KAlTe2 (P42/m)

This crystal was modelled from CsAlTe2 (C2/c) by replacing Cs by K, then relaxing it anew from a structure of space group P42/m.

Structure relaxed by r2SCAN in the program VASP. Relaxed separately: the hybrid HSE06 (VASP), PBEsol (VASP) and the machine-learned potential SevenNet-l3i5+D3(BJ).

Computing times, on virtual CPUs of a shared Intel Xeon server
Method | k-points | One run
r2SCAN (VASP) | 3×3×4 | 2.7 min on 1 CPU
PBEsol (VASP) | 3×3×4 | 65 s on 1 CPU
r2SCAN+D3(BJ) (VASP) | 3×3×4 | 5.2 min on 1 CPU
SCAN+rVV10 (VASP) | 3×3×4 | 4.4 min on 1 CPU
HSE06 (VASP) | 2×2×2 | 5.5 min on 1 CPU
DD-r2SCANH (VASP) | 2×2×2 | 3.5 min on 1 CPU
SevenNet-l3i5+D3(BJ) | n/a | under 1 s on 1 CPU
One run is the wall time to compute the 8-atom cell from scratch, at fixed geometry with those k-points, plus any analysis of its bands, orbitals and charges, which differs between methods. One run of DD-r2SCANH (VASP) leaves out the run for its permittivity. Semilocal runs correct the energies, forces and stresses of HSE06 (VASP) for a coarse k-mesh, and a single run's time leaves them out.

Spin-orbit coupling is left out of the properties listed below, though the crystal holds Te. The HSE06 k-mesh is coarse, which can put its gap about 0.1 eV off.

The crystal is tetragonal (P42/m). Its primitive cell in extended XYZ format, in Å:
8
Lattice="7.8409 0 0 0 7.8409 0 0 0 6.3115" pbc="T T T"
Al 0 0 1.578
Al 0 0 4.734
Te 1.877 0.945 0
Te 5.964 6.896 0
Te 6.896 1.877 3.156
Te 0.945 5.964 3.156
K 0 3.92 0
K 3.92 0 3.156

K has 6 Te at 3.52 to 3.88 Å; Al has 4 Te at 2.63 Å.

At 0 K, HSE06 finds almost no stiffness against one strain. In r2SCAN another structure, of space group I4/mcm, lies 59 meV/atom lower.

Property | r2SCAN | HSE06 | PBEsol | SevenNet-l3i5+D3(BJ)
Band gap (eV) | 2.27 | 2.72 | 1.80 | n/a
Formation energy (eV/atom) | −0.901 | −0.895 | −0.690 | −0.697
Volume per atom (Å³) | 48.50 | 49.73 | 46.60 | 45.54
Bulk modulus (GPa) | 6 | n/a | 6 | 7
Shear modulus (GPa) | 2 | n/a | 2 | 3
Debye temperature from elasticity (K) | 82 | n/a | 81 | 99

In r2SCAN the gap is indirect; the valence edge is mainly Te p; the conduction edge is mainly Al s and Te p. The hybrid DD-r2SCANH in the program VASP disagrees on the band gap, giving 3.74 eV.